Relaxed structures: Si6C

The amount of Ge in Si6C was varied, by putting it in place of one Si atom (site 4 of 7) in cells of 28 and 14 atoms. In each cell the atoms and the lattice relaxed.

Si6C (I-4m2), relaxed in r2SCAN (our DFT code):
{"group": "I-4m2", "cell": {"a": 3.631, "c": 35.921}, "sites": [["C", "4f", 0, 0.5, 0.525], ["Si", "2b", 0, 0, 0.5], ["Si", "2c", 0, 0.5, 0.25], ["Si", "4e", 0, 0, 0.0528], ["Si", "4e", 0, 0, 0.2105], ["Si", "4e", 0, 0, 0.3683], ["Si", "4f", 0, 0.5, 0.0924], ["Si", "4f", 0, 0.5, 0.6711]]}

Si6C (I-4m2), relaxed in PBEsol (our DFT code):
{"group": "I-4m2", "cell": {"a": 3.627, "c": 35.687}, "sites": [["C", "4f", 0, 0.5, 0.5243], ["Si", "2b", 0, 0, 0.5], ["Si", "2c", 0, 0.5, 0.25], ["Si", "4e", 0, 0, 0.0513], ["Si", "4e", 0, 0, 0.2102], ["Si", "4e", 0, 0, 0.3692], ["Si", "4f", 0, 0.5, 0.0913], ["Si", "4f", 0, 0.5, 0.6705]]}

Si6C (I-4m2), relaxed in r2SCAN+SOC (our DFT code):
{"group": "I-4m2", "cell": {"a": 3.631, "c": 35.922}, "sites": [["C", "4f", 0, 0.5, 0.525], ["Si", "2b", 0, 0, 0.5], ["Si", "2c", 0, 0.5, 0.25], ["Si", "4e", 0, 0, 0.0528], ["Si", "4e", 0, 0, 0.2105], ["Si", "4e", 0, 0, 0.3684], ["Si", "4f", 0, 0.5, 0.0924], ["Si", "4f", 0, 0.5, 0.6711]]}

Si6C (I-4m2), relaxed in HSE06 (our DFT code):
{"group": "I-4m2", "cell": {"a": 3.622, "c": 35.881}, "sites": [["C", "4f", 0, 0.5, 0.5249], ["Si", "2b", 0, 0, 0.5], ["Si", "2c", 0, 0.5, 0.25], ["Si", "4e", 0, 0, 0.0525], ["Si", "4e", 0, 0, 0.2105], ["Si", "4e", 0, 0, 0.3685], ["Si", "4f", 0, 0.5, 0.0922], ["Si", "4f", 0, 0.5, 0.671]]}

Si6C (I-4m2), relaxed in LDA (CP2K):
{"group": "I-4m2", "cell": {"a": 3.593, "c": 35.512}, "sites": [["C", "4f", 0, 0.5, 0.5248], ["Si", "2b", 0, 0, 0.5], ["Si", "2c", 0, 0.5, 0.25], ["Si", "4e", 0, 0, 0.0521], ["Si", "4e", 0, 0, 0.2104], ["Si", "4e", 0, 0, 0.3687], ["Si", "4f", 0, 0.5, 0.092], ["Si", "4f", 0, 0.5, 0.6708]]}

Ge substituting for Si (site 4 of 7) in Si6C (I-4m2), 4.17% Ge, relaxed in r2SCAN (our DFT code):
28
Lattice="3.6345 3.6337 0 3.6345 -3.6337 0 1.8173 1.8169 -17.9897" pbc="T T T"
C 5.452 0 -17.102
C 5.452 3.634 -17.102
Si 5.436 -1.817 -16.108
Si 5.467 1.817 -16.108
Ge 3.635 1.817 -14.658
Si 7.269 1.817 -14.669
Si 3.635 -0.025 -13.234
Si 7.269 0.025 -13.234
Si 5.452 0 -11.82
Si 5.452 3.634 -11.82
Si 1.825 1.817 -10.404
Si 5.444 1.817 -10.404
Si 3.634 -1.817 -8.994
Si 3.635 1.817 -8.978
Si 3.635 -0.004 -7.569
Si 7.269 0.004 -7.569
Si 1.817 0 -6.154
Si 5.452 0 -6.153
Si 1.819 1.816 -4.737
Si 5.45 1.817 -4.737
Si 3.634 -1.817 -3.33
Si 3.635 1.817 -3.328
Si 3.635 0 -1.906
Si 7.269 0 -1.906
C 1.817 0 -0.911
C 5.452 0 -0.908
Si 1.817 -1.814 -0.012
Si 1.817 1.814 -0.012

Ge substituting for Si (site 4 of 7) in Si6C (I-4m2), 4.17% Ge, relaxed in PBEsol (our DFT code):
28
Lattice="3.63 3.6305 0 3.63 -3.6305 0 1.815 1.8152 -17.8766" pbc="T T T"
C 5.445 0 -17.023
C 5.445 3.63 -17.023
Si 5.429 -1.815 -16.061
Si 5.461 1.815 -16.061
Ge 3.63 1.815 -14.602
Si 7.26 1.815 -14.617
Si 3.63 -0.028 -13.18
Si 7.26 0.028 -13.18
Si 5.445 0 -11.764
Si 5.445 3.63 -11.764
Si 1.825 1.815 -10.347
Si 5.435 1.815 -10.347
Si 3.63 -1.815 -8.94
Si 3.63 1.815 -8.917
Si 3.63 -0.007 -7.511
Si 7.26 0.007 -7.511
Si 1.815 0 -6.095
Si 5.445 0 -6.093
Si 1.817 1.815 -4.677
Si 5.443 1.816 -4.677
Si 3.63 -1.815 -3.272
Si 3.63 1.815 -3.268
Si 3.63 -0.001 -1.843
Si 7.26 0.001 -1.843
C 1.815 0 -0.879
C 5.445 0 -0.875
Si 1.815 -1.812 -0.014
Si 1.815 1.812 -0.014

Ge substituting for Si (site 4 of 7) in Si6C (I-4m2), 4.17% Ge, relaxed in HSE06 (our DFT code):
28
Lattice="3.6271 3.6256 0 3.6271 -3.6256 0 1.8136 1.8128 -17.9706" pbc="T T T"
C 5.441 0 -17.092
C 5.441 3.626 -17.092
Si 5.425 -1.813 -16.104
Si 5.456 1.813 -16.104
Si 7.254 1.813 -14.665
Ge 3.627 1.813 -14.65
Si 3.627 -0.028 -13.224
Si 7.254 0.028 -13.224
Si 5.441 0 -11.811
Si 5.441 3.626 -11.811
Si 1.823 1.813 -10.393
Si 5.431 1.813 -10.393
Si 3.627 -1.813 -8.986
Si 3.627 1.813 -8.967
Si 3.627 -0.005 -7.559
Si 7.254 0.005 -7.559
Si 1.814 0 -6.143
Si 5.441 0 -6.142
Si 1.815 1.812 -4.726
Si 5.439 1.813 -4.726
Si 3.627 -1.813 -3.318
Si 3.627 1.813 -3.315
Si 3.628 -0.001 -1.892
Si 7.254 0.001 -1.892
C 1.814 0 -0.904
C 5.441 0 -0.901
Si 1.813 -1.81 -0.013
Si 1.814 1.81 -0.013

Ge substituting for Si (site 4 of 7) in Si6C (I-4m2), 4.17% Ge, relaxed in LDA (CP2K):
28
Lattice="3.5955 3.596 0 3.5955 -3.596 0 1.7978 1.798 -17.7824" pbc="T T T"
C 5.393 0 -16.913
C 5.393 3.596 -16.913
Si 5.379 -1.798 -15.944
Si 5.408 1.798 -15.944
Ge 3.596 1.798 -14.503
Si 7.191 1.798 -14.517
Si 3.596 -0.025 -13.096
Si 7.191 0.025 -13.096
Si 5.393 0 -11.693
Si 5.393 3.596 -11.693
Si 1.807 1.798 -10.289
Si 5.384 1.798 -10.289
Si 3.596 -1.798 -8.893
Si 3.596 1.798 -8.874
Si 3.596 -0.005 -7.478
Si 7.191 0.006 -7.478
Si 1.798 0 -6.074
Si 5.393 0 -6.073
Si 1.8 1.798 -4.67
Si 5.391 1.798 -4.67
Si 3.596 -1.798 -3.276
Si 3.596 1.798 -3.273
Si 3.596 -0.001 -1.861
Si 7.191 0.001 -1.861
C 1.798 0 -0.889
C 5.393 0 -0.887
Si 1.798 -1.796 -0.012
Si 1.798 1.796 -0.012

Ge substituting for Si (site 4 of 7) in Si6C (I-4m2), 8.33% Ge, relaxed in r2SCAN (our DFT code):
14
Lattice="0 -3.6393 0 -3.6404 0 0 1.8202 -1.8196 -18.0008" pbc="T T T"
C -1.82 -3.639 -17.127
Si -1.82 -1.82 -16.138
Ge 0 -1.82 -14.674
Si 0 -3.639 -13.225
Si -1.82 -3.639 -11.814
Si -1.82 -1.82 -10.399
Si 0 -1.82 -8.983
Si 0 -3.639 -7.568
Si -1.82 -3.639 -6.153
Si -1.82 -1.82 -4.739
Si 0 -1.82 -3.333
Si 0 -3.639 -1.911
C -1.82 -3.639 -0.916
Si -1.82 -1.82 -0.025

Ge substituting for Si (site 4 of 7) in Si6C (I-4m2), 8.33% Ge, relaxed in PBEsol (our DFT code):
14
Lattice="0 -3.6429 0 -3.6357 0 0 1.8179 -1.8214 -17.8487" pbc="T T T"
C -1.818 -3.643 -17.02
Si -1.818 -1.821 -16.081
Ge 0 -1.821 -14.598
Si 0 -3.643 -13.152
Si -1.818 -3.643 -11.734
Si -1.818 -1.821 -10.323
Si 0 -1.821 -8.902
Si 0 -3.643 -7.489
Si -1.818 -3.643 -6.072
Si -1.818 -1.821 -4.659
Si 0 -1.821 -3.253
Si 0 -3.643 -1.829
C -1.818 -3.643 -0.874
Si -1.818 -1.821 -0.03

Ge substituting for Si (site 4 of 7) in Si6C (I-4m2), 8.33% Ge, relaxed in r2SCAN+SOC (our DFT code):
14
Lattice="0 -3.6393 0 -3.6408 0 0 1.8204 -1.8197 -18.0002" pbc="T T T"
C -1.82 -3.639 -17.126
Si -1.82 -1.82 -16.137
Ge 0 -1.82 -14.673
Si 0 -3.639 -13.224
Si -1.82 -3.639 -11.814
Si -1.82 -1.82 -10.399
Si 0 -1.82 -8.983
Si 0 -3.639 -7.568
Si -1.82 -3.639 -6.153
Si -1.82 -1.82 -4.739
Si 0 -1.82 -3.333
Si 0 -3.639 -1.912
C -1.82 -3.639 -0.916
Si -1.82 -1.82 -0.025

Ge substituting for Si (site 4 of 7) in Si6C (I-4m2), 8.33% Ge, relaxed in HSE06 (our DFT code):
14
Lattice="0 -3.6311 0 -3.6339 0 0 1.8169 -1.8155 -17.9868" pbc="T T T"
C -1.817 -3.631 -17.124
Si -1.817 -1.816 -16.138
Ge 0 -1.816 -14.671
Si 0 -3.631 -13.215
Si -1.817 -3.631 -11.806
Si -1.817 -1.816 -10.39
Si 0 -1.816 -8.975
Si 0 -3.631 -7.559
Si -1.817 -3.631 -6.144
Si -1.817 -1.816 -4.73
Si 0 -1.816 -3.323
Si 0 -3.631 -1.9
C -1.817 -3.631 -0.912
Si -1.817 -1.816 -0.027

Ge substituting for Si (site 4 of 7) in Si6C (I-4m2), 8.33% Ge, relaxed in LDA (CP2K):
14
Lattice="0 -3.6028 0 -3.6007 0 0 1.8003 -1.8014 -17.7864" pbc="T T T"
C -1.8 -3.603 -16.931
Si -1.8 -1.801 -15.971
Ge 0 -1.801 -14.516
Si 0 -3.603 -13.085
Si -1.8 -3.603 -11.684
Si -1.8 -1.801 -10.282
Si 0 -1.801 -8.876
Si 0 -3.603 -7.474
Si -1.8 -3.603 -6.07
Si -1.8 -1.801 -4.668
Si 0 -1.801 -3.274
Si 0 -3.603 -1.863
C -1.8 -3.603 -0.893
Si -1.8 -1.801 -0.024
